Crystal record: CaLu2CrO6 (R-3)

CaLu2CrO6 was derived from CaLa2CrO6 (R-3) by replacing La by Lu.

Method
We optimised the atoms and lattice with plane-wave PBEsol in GPAW, keeping the symmetry. We then ran LAK (VASP) on the result. For comparison we relaxed it with the machine-learned potential MACE-MPA-0.

Computing times, on virtual CPUs of a shared server
Method | k-points | One run
PBEsol (GPAW) | 7×7×7 | 6.2 min on 8 CPUs
LAK (VASP) | 7×7×7 | not given
MACE-MPA-0 | n/a | under 1 s on 1 CPU
One run is the wall time to compute the 10-atom cell from scratch, at fixed geometry with those k-points, plus any analysis of its bands, orbitals and charges, which differs between methods.

The density of states is a broadened average over interpolated bands, and can be 20% or more from the value at the Fermi level itself. The spins were started parallel, and another order may lie lower.

Structure
The crystal is trigonal (R-3). Its primitive cell in extended XYZ format, in Å:
10
Lattice="2.8188 1.6274 4.4966 -2.8188 1.6274 4.4966 0 -3.2549 4.4966" pbc="T T T"
O 1.283 1.561 5.652
O -1.994 0.33 5.652
O 0.711 -1.892 5.652
O -1.283 -1.561 7.837
O -0.711 1.892 7.837
O 1.994 -0.33 7.837
Ca 0 0 6.745
Cr 0 0 0
Lu 0 0 10.593
Lu 0 0 2.897

Properties
Property | Method and value
Band gap (eV) | PBEsol gives 0.00, LAK gives 0.58
Formation energy (eV/atom) | PBEsol gives −2.887
Spin moment per atom (μB) | PBEsol gives 0.20, LAK gives 0.20
Volume per atom (Å³) | PBEsol gives 12.38, MACE-MPA-0 gives 12.80
Bulk modulus (GPa) | MACE-MPA-0 gives 115
Density of states at E_F (states/eV per atom) | PBEsol gives 0.54

It has no band gap in PBEsol, and the states at the Fermi level are mainly Cr d.

Stability
At 0 K, MACE-MPA-0 finds no imaginary vibration in a supercell of 80 atoms.